Orthorhombic Rh6GaSn from first principles

This crystal was built from Rh3Sn (I4/mmm) by replacing 50% of the Sn by Ga in an ordered pattern.

Our DFT code relaxed the cell in r2SCAN, with our DFT code's soft PAW datasets, plane waves to 500 eV, Gaussian smearing of 0.1 eV. A copy was also relaxed with the hybrid HSE06 (our DFT code) and PBEsol (our DFT code).

Computing times, on virtual CPUs of a shared Intel Xeon server
Method | k-points | One run
r2SCAN (our DFT code) | 8×8×6 | 96 s on 2 CPUs
PBEsol (our DFT code) | 8×8×6 | 2.7 min on 1 CPU
r2SCAN (our DFT code, second run) | 8×8×6 | 2.4 min on 1 CPU
SCAN+rVV10 (VASP) | 8×8×6 | not given
HSE06 (our DFT code) | 7×7×5 | 2.4 min on 6 CPUs
One run is the wall time to compute the 8-atom cell from scratch, at fixed geometry with those k-points, plus any analysis of its bands, orbitals and charges, which differs between methods.

HSE06 tends to make a metal's bands too wide and its moments too large, so a GGA is often nearer to measurement. The density of states is a broadened average over interpolated bands, and can be 20% or more from the value at the Fermi level itself.

Property | Method and value
Formation energy (eV/atom) | r2SCAN gives −0.293, HSE06 gives −0.440, PBEsol gives −0.283
Volume per atom (Å³) | r2SCAN gives 14.45, HSE06 gives 14.29, PBEsol gives 14.24
Bulk modulus (GPa) | PBEsol gives 240
Density of states within 0.4 eV of E_F (states/eV per atom) | r2SCAN gives 0.97, HSE06 gives 0.63, PBEsol gives 1.01

It has no band gap in r2SCAN, and the states at the Fermi level are mainly Rh d. It has none in HSE06 either.

At 0 K, r2SCAN finds no imaginary vibration at the zone centre. Its r2SCAN energy of mixing from Rh3Sn and Rh3Ga in the I4/mmm structure is +14 meV/atom.

The crystal is orthorhombic (Cmmm). Its primitive cell in JSON:
{"lattice_angstrom": [[-3.7407, -1.9621, -1.9621], [-3.7407, 1.9621, 1.9621], [0.0, 3.9377, -3.9377]], "species": ["Rh", "Rh", "Rh", "Rh", "Rh", "Rh", "Ga", "Sn"], "fractional": [[0.0, 0.0, 0.0], [0.5, 0.5, 0.5], [0.0, 0.5, 0.7578], [0.5, 0.0, 0.2422], [0.5, 0.0, 0.7578], [0.0, 0.5, 0.2422], [0.5, 0.5, 0.0], [0.0, 0.0, 0.5]]}